Relaxed structures: Ga2PN

Biaxial strain was applied to Ga2PN in the (001) plane. Positive strain is tensile. The atoms and the rest of the lattice relaxed, so that the only stress is the imposed one.

Ga2PN (P4/mmm), relaxed in rev-vdW-DF2 (VASP):
{"group": "P4/mmm", "cell": {"a": 3.379, "c": 4.765}, "sites": [["Ga", "1a", 0, 0, 0], ["Ga", "1d", 0.5, 0.5, 0.5], ["N", "1c", 0.5, 0.5, 0], ["P", "1b", 0, 0, 0.5]]}

Ga2PN (P4/mmm), relaxed in OFR2 (VASP):
{"group": "P4/mmm", "cell": {"a": 3.35, "c": 4.724}, "sites": [["Ga", "1a", 0, 0, 0], ["Ga", "1d", 0.5, 0.5, 0.5], ["N", "1c", 0.5, 0.5, 0], ["P", "1b", 0, 0, 0.5]]}

Ga2PN (P4/mmm), relaxed in LAK (VASP):
{"group": "P4/mmm", "cell": {"a": 3.377, "c": 4.784}, "sites": [["Ga", "1a", 0, 0, 0], ["Ga", "1d", 0.5, 0.5, 0.5], ["N", "1c", 0.5, 0.5, 0], ["P", "1b", 0, 0, 0.5]]}

Ga2PN (P4/mmm), -2.4% biaxial strain in the (001) plane, relaxed in r2SCAN (our DFT code):
{"group": "P4/mmm", "cell": {"a": 3.276, "c": 4.809}, "sites": [["Ga", "1a", 0, 0, 0], ["Ga", "1d", 0.5, 0.5, 0.5], ["N", "1c", 0.5, 0.5, 0], ["P", "1b", 0, 0, 0.5]]}

Ga2PN (P4/mmm), -2.4% biaxial strain in the (001) plane, relaxed in PBEsol (our DFT code):
{"group": "P4/mmm", "cell": {"a": 3.268, "c": 4.788}, "sites": [["Ga", "1a", 0, 0, 0], ["Ga", "1d", 0.5, 0.5, 0.5], ["N", "1c", 0.5, 0.5, 0], ["P", "1b", 0, 0, 0.5]]}

Ga2PN (P4/mmm), -2.4% biaxial strain in the (001) plane, relaxed in rev-vdW-DF2 (VASP):
{"group": "P4/mmm", "cell": {"a": 3.298, "c": 4.829}, "sites": [["Ga", "1a", 0, 0, 0], ["Ga", "1d", 0.5, 0.5, 0.5], ["N", "1c", 0.5, 0.5, 0], ["P", "1b", 0, 0, 0.5]]}

Ga2PN (P4/mmm), -2.4% biaxial strain in the (001) plane, relaxed in OFR2 (VASP):
{"group": "P4/mmm", "cell": {"a": 3.269, "c": 4.795}, "sites": [["Ga", "1a", 0, 0, 0], ["Ga", "1d", 0.5, 0.5, 0.5], ["N", "1c", 0.5, 0.5, 0], ["P", "1b", 0, 0, 0.5]]}

Ga2PN (P4/mmm), -2.4% biaxial strain in the (001) plane, relaxed in LAK (VASP):
{"group": "P4/mmm", "cell": {"a": 3.296, "c": 4.845}, "sites": [["Ga", "1a", 0, 0, 0], ["Ga", "1d", 0.5, 0.5, 0.5], ["N", "1c", 0.5, 0.5, 0], ["P", "1b", 0, 0, 0.5]]}

Ga2PN (P4/mmm), -2.4% biaxial strain in the (001) plane, relaxed in HSE06 (our DFT code):
{"group": "P4/mmm", "cell": {"a": 3.265, "c": 4.807}, "sites": [["Ga", "1a", 0, 0, 0], ["Ga", "1d", 0.5, 0.5, 0.5], ["N", "1c", 0.5, 0.5, 0], ["P", "1b", 0, 0, 0.5]]}

Ga2PN (P4/mmm), -1.2% biaxial strain in the (001) plane, relaxed in r2SCAN (our DFT code):
{"group": "P4/mmm", "cell": {"a": 3.316, "c": 4.765}, "sites": [["Ga", "1a", 0, 0, 0], ["Ga", "1d", 0.5, 0.5, 0.5], ["N", "1c", 0.5, 0.5, 0], ["P", "1b", 0, 0, 0.5]]}

Ga2PN (P4/mmm), -1.2% biaxial strain in the (001) plane, relaxed in PBEsol (our DFT code):
{"group": "P4/mmm", "cell": {"a": 3.309, "c": 4.753}, "sites": [["Ga", "1a", 0, 0, 0], ["Ga", "1d", 0.5, 0.5, 0.5], ["N", "1c", 0.5, 0.5, 0], ["P", "1b", 0, 0, 0.5]]}

Ga2PN (P4/mmm), -1.2% biaxial strain in the (001) plane, relaxed in rev-vdW-DF2 (VASP):
{"group": "P4/mmm", "cell": {"a": 3.338, "c": 4.794}, "sites": [["Ga", "1a", 0, 0, 0], ["Ga", "1d", 0.5, 0.5, 0.5], ["N", "1c", 0.5, 0.5, 0], ["P", "1b", 0, 0, 0.5]]}

Ga2PN (P4/mmm), -1.2% biaxial strain in the (001) plane, relaxed in OFR2 (VASP):
{"group": "P4/mmm", "cell": {"a": 3.309, "c": 4.756}, "sites": [["Ga", "1a", 0, 0, 0], ["Ga", "1d", 0.5, 0.5, 0.5], ["N", "1c", 0.5, 0.5, 0], ["P", "1b", 0, 0, 0.5]]}

Ga2PN (P4/mmm), -1.2% biaxial strain in the (001) plane, relaxed in LAK (VASP):
{"group": "P4/mmm", "cell": {"a": 3.337, "c": 4.824}, "sites": [["Ga", "1a", 0, 0, 0], ["Ga", "1d", 0.5, 0.5, 0.5], ["N", "1c", 0.5, 0.5, 0], ["P", "1b", 0, 0, 0.5]]}

Ga2PN (P4/mmm), -1.2% biaxial strain in the (001) plane, relaxed in HSE06 (our DFT code):
{"group": "P4/mmm", "cell": {"a": 3.305, "c": 4.769}, "sites": [["Ga", "1a", 0, 0, 0], ["Ga", "1d", 0.5, 0.5, 0.5], ["N", "1c", 0.5, 0.5, 0], ["P", "1b", 0, 0, 0.5]]}

Ga2PN (P4/mmm), +1.2% biaxial strain in the (001) plane, relaxed in r2SCAN (our DFT code):
{"group": "P4/mmm", "cell": {"a": 3.397, "c": 4.696}, "sites": [["Ga", "1a", 0, 0, 0], ["Ga", "1d", 0.5, 0.5, 0.5], ["N", "1c", 0.5, 0.5, 0], ["P", "1b", 0, 0, 0.5]]}

Ga2PN (P4/mmm), +1.2% biaxial strain in the (001) plane, relaxed in PBEsol (our DFT code):
{"group": "P4/mmm", "cell": {"a": 3.389, "c": 4.692}, "sites": [["Ga", "1a", 0, 0, 0], ["Ga", "1d", 0.5, 0.5, 0.5], ["N", "1c", 0.5, 0.5, 0], ["P", "1b", 0, 0, 0.5]]}

Ga2PN (P4/mmm), +1.2% biaxial strain in the (001) plane, relaxed in rev-vdW-DF2 (VASP):
{"group": "P4/mmm", "cell": {"a": 3.419, "c": 4.735}, "sites": [["Ga", "1a", 0, 0, 0], ["Ga", "1d", 0.5, 0.5, 0.5], ["N", "1c", 0.5, 0.5, 0], ["P", "1b", 0, 0, 0.5]]}

Ga2PN (P4/mmm), +1.2% biaxial strain in the (001) plane, relaxed in OFR2 (VASP):
{"group": "P4/mmm", "cell": {"a": 3.39, "c": 4.692}, "sites": [["Ga", "1a", 0, 0, 0], ["Ga", "1d", 0.5, 0.5, 0.5], ["N", "1c", 0.5, 0.5, 0], ["P", "1b", 0, 0, 0.5]]}

Ga2PN (P4/mmm), +1.2% biaxial strain in the (001) plane, relaxed in LAK (VASP):
{"group": "P4/mmm", "cell": {"a": 3.418, "c": 4.744}, "sites": [["Ga", "1a", 0, 0, 0], ["Ga", "1d", 0.5, 0.5, 0.5], ["N", "1c", 0.5, 0.5, 0], ["P", "1b", 0, 0, 0.5]]}

Ga2PN (P4/mmm), +1.2% biaxial strain in the (001) plane, relaxed in HSE06 (our DFT code):
{"group": "P4/mmm", "cell": {"a": 3.385, "c": 4.698}, "sites": [["Ga", "1a", 0, 0, 0], ["Ga", "1d", 0.5, 0.5, 0.5], ["N", "1c", 0.5, 0.5, 0], ["P", "1b", 0, 0, 0.5]]}

Ga2PN (P4/mmm), +2.4% biaxial strain in the (001) plane, relaxed in r2SCAN (our DFT code):
{"group": "P4/mmm", "cell": {"a": 3.437, "c": 4.662}, "sites": [["Ga", "1a", 0, 0, 0], ["Ga", "1d", 0.5, 0.5, 0.5], ["N", "1c", 0.5, 0.5, 0], ["P", "1b", 0, 0, 0.5]]}

Ga2PN (P4/mmm), +2.4% biaxial strain in the (001) plane, relaxed in PBEsol (our DFT code):
{"group": "P4/mmm", "cell": {"a": 3.429, "c": 4.658}, "sites": [["Ga", "1a", 0, 0, 0], ["Ga", "1d", 0.5, 0.5, 0.5], ["N", "1c", 0.5, 0.5, 0], ["P", "1b", 0, 0, 0.5]]}

Ga2PN (P4/mmm), +2.4% biaxial strain in the (001) plane, relaxed in rev-vdW-DF2 (VASP):
{"group": "P4/mmm", "cell": {"a": 3.46, "c": 4.703}, "sites": [["Ga", "1a", 0, 0, 0], ["Ga", "1d", 0.5, 0.5, 0.5], ["N", "1c", 0.5, 0.5, 0], ["P", "1b", 0, 0, 0.5]]}

Ga2PN (P4/mmm), +2.4% biaxial strain in the (001) plane, relaxed in OFR2 (VASP):
{"group": "P4/mmm", "cell": {"a": 3.43, "c": 4.658}, "sites": [["Ga", "1a", 0, 0, 0], ["Ga", "1d", 0.5, 0.5, 0.5], ["N", "1c", 0.5, 0.5, 0], ["P", "1b", 0, 0, 0.5]]}

Ga2PN (P4/mmm), +2.4% biaxial strain in the (001) plane, relaxed in LAK (VASP):
{"group": "P4/mmm", "cell": {"a": 3.458, "c": 4.705}, "sites": [["Ga", "1a", 0, 0, 0], ["Ga", "1d", 0.5, 0.5, 0.5], ["N", "1c", 0.5, 0.5, 0], ["P", "1b", 0, 0, 0.5]]}

Ga2PN (P4/mmm), +2.4% biaxial strain in the (001) plane, relaxed in HSE06 (our DFT code):
{"group": "P4/mmm", "cell": {"a": 3.426, "c": 4.661}, "sites": [["Ga", "1a", 0, 0, 0], ["Ga", "1d", 0.5, 0.5, 0.5], ["N", "1c", 0.5, 0.5, 0], ["P", "1b", 0, 0, 0.5]]}

Ga2PN (P4/mmm), +2.4% biaxial strain in the (001) plane, other dimensions held, relaxed in r2SCAN (our DFT code):
{"group": "P4/mmm", "cell": {"a": 3.437, "c": 4.729}, "sites": [["Ga", "1a", 0, 0, 0], ["Ga", "1d", 0.5, 0.5, 0.5], ["N", "1c", 0.5, 0.5, 0], ["P", "1b", 0, 0, 0.5]]}

Ga2PN (P4/mmm), +2.4% biaxial strain in the (001) plane, other dimensions held, relaxed in PBEsol (our DFT code):
{"group": "P4/mmm", "cell": {"a": 3.429, "c": 4.724}, "sites": [["Ga", "1a", 0, 0, 0], ["Ga", "1d", 0.5, 0.5, 0.5], ["N", "1c", 0.5, 0.5, 0], ["P", "1b", 0, 0, 0.5]]}

Ga2PN (P4/mmm), +2.4% biaxial strain in the (001) plane, other dimensions held, relaxed in rev-vdW-DF2 (VASP):
{"group": "P4/mmm", "cell": {"a": 3.46, "c": 4.765}, "sites": [["Ga", "1a", 0, 0, 0], ["Ga", "1d", 0.5, 0.5, 0.5], ["N", "1c", 0.5, 0.5, 0], ["P", "1b", 0, 0, 0.5]]}

Ga2PN (P4/mmm), +2.4% biaxial strain in the (001) plane, other dimensions held, relaxed in OFR2 (VASP):
{"group": "P4/mmm", "cell": {"a": 3.43, "c": 4.723}, "sites": [["Ga", "1a", 0, 0, 0], ["Ga", "1d", 0.5, 0.5, 0.5], ["N", "1c", 0.5, 0.5, 0], ["P", "1b", 0, 0, 0.5]]}

Ga2PN (P4/mmm), +2.4% biaxial strain in the (001) plane, other dimensions held, relaxed in LAK (VASP):
{"group": "P4/mmm", "cell": {"a": 3.458, "c": 4.784}, "sites": [["Ga", "1a", 0, 0, 0], ["Ga", "1d", 0.5, 0.5, 0.5], ["N", "1c", 0.5, 0.5, 0], ["P", "1b", 0, 0, 0.5]]}

Ga2PN (P4/mmm), +2.4% biaxial strain in the (001) plane, other dimensions held, relaxed in HSE06 (our DFT code):
{"group": "P4/mmm", "cell": {"a": 3.426, "c": 4.732}, "sites": [["Ga", "1a", 0, 0, 0], ["Ga", "1d", 0.5, 0.5, 0.5], ["N", "1c", 0.5, 0.5, 0], ["P", "1b", 0, 0, 0.5]]}
